Relaxed structures: SnSiGe2

One point defect at a time was put into SnSiGe2: Ge-on-Si antisite; Ge vacancy (next to 1 Si and 3 Sn); Sn vacancy. The perfect cell has 28 atoms. Its lattice was held, and the atoms relaxed.

A neutral Ge-on-Si antisite in SnSiGe2 (R3m), 28-atom cell, relaxed in PBE (GPAW):
{"group": "R3", "cell": {"a": 11.047, "c": 20.531}, "sites": [["Ge", "3a", 0, 0, 0.0002], ["Ge", "3a", 0, 0, 0.1208], ["Ge", "3a", 0, 0, 0.6311], ["Ge", "9b", 0.0468, 0.2383, 0.2978], ["Ge", "9b", 0.048, 0.2381, 0.7851], ["Ge", "9b", 0.1391, 0.7155, 0.6304], ["Ge", "9b", 0.1433, 0.7145, 0.1178], ["Si", "9b", 0.0469, 0.237, 0.6672], ["Si", "9b", 0.1429, 0.7131, 0], ["Sn", "3a", 0, 0, 0.5003], ["Sn", "9b", 0.048, 0.2392, 0.1674], ["Sn", "9b", 0.1424, 0.7148, 0.5001]]}

A neutral Ge vacancy (next to 1 Si and 3 Sn) in SnSiGe2 (R3m), 28-atom cell, relaxed in PBE (GPAW):
{"group": "R3", "cell": {"a": 11.047, "c": 20.531}, "sites": [["Ge", "3a", 0, 0, 0.2038], ["Ge", "9b", 0.0463, 0.2351, 0.8676], ["Ge", "9b", 0.0588, 0.2503, 0.356], ["Ge", "9b", 0.1456, 0.729, 0.6912], ["Ge", "9b", 0.1457, 0.7123, 0.2036], ["Si", "3a", 0, 0, 0.5823], ["Si", "9b", 0.0492, 0.2406, 0.2372], ["Si", "9b", 0.1423, 0.7138, 0.5726], ["Sn", "3a", 0, 0, 0.0725], ["Sn", "9b", 0.0348, 0.1876, 0.7343], ["Sn", "9b", 0.1473, 0.7238, 0.0712]]}

A neutral Sn vacancy in SnSiGe2 (R3m), 28-atom cell, relaxed in PBE (GPAW):
{"group": "R3", "cell": {"a": 11.047, "c": 20.531}, "sites": [["Ge", "3a", 0, 0, 0.4037], ["Ge", "3a", 0, 0, 0.9181], ["Ge", "9b", 0.047, 0.237, 0.5807], ["Ge", "9b", 0.0546, 0.2411, 0.0716], ["Ge", "9b", 0.1392, 0.7122, 0.9178], ["Ge", "9b", 0.1721, 0.1403, 0.7405], ["Si", "3a", 0, 0, 0.2851], ["Si", "9b", 0.0472, 0.2388, 0.9521], ["Si", "9b", 0.147, 0.7124, 0.2887], ["Sn", "9b", 0.0678, 0.2552, 0.449], ["Sn", "9b", 0.1356, 0.7248, 0.7853]]}
